Crystal record: Ni6InSn2 (C2/m)

This crystal was modelled from Au6InSn2 (C2/m) by replacing Au by Ni.

VASP relaxed the cell in PBEsol, with PBE PAW potentials (Ni, In_d, Sn_d), a 500 eV cutoff, Gaussian smearing of 0.1 eV.

Computing times, on virtual CPUs of a shared Intel Xeon server
Method | k-points | One run
PBEsol (VASP) | 7×7×4 | 2.3 min on 2 CPUs
One run is the wall time to compute the 9-atom cell from scratch, at fixed geometry with those k-points, plus any analysis of its bands, orbitals and charges, which differs between methods.

The cell's proportions changed by 26% as it relaxed. A machine-learned potential finds that this structure, once disturbed, distorts and gains at least 56 meV per atom. The properties listed below are for a state with no moment on Ni. The density of states is a broadened average over interpolated bands, and can be 20% or more from the value at the Fermi level itself.

The crystal is monoclinic (C2/m). Its primitive cell in extended XYZ format, in Å:
9
Lattice="4.3375 -2.0106 -0.2238 4.3375 2.0106 -0.2238 -2.7157 0 7.2019" pbc="T T T"
In 0 0 0
Sn 1.698 0 2.672
Sn 4.261 0 4.082
Ni -1.537 0 4.927
Ni 7.496 0 1.827
Ni 2.661 0 0.296
Ni 3.298 0 6.458
Ni 1.179 0 5.224
Ni 4.78 0 1.531

Method | Formation energy (eV/atom) | Volume per atom (Å³) | Density of states at E_F (states/eV per atom)
PBEsol | −0.069 | 13.69 | 0.71

It has no band gap in PBEsol, and the states at the Fermi level are mainly Ni d. The machine-learned potential SevenNet-l3i5 has no result, as it relaxes the parent to another structure.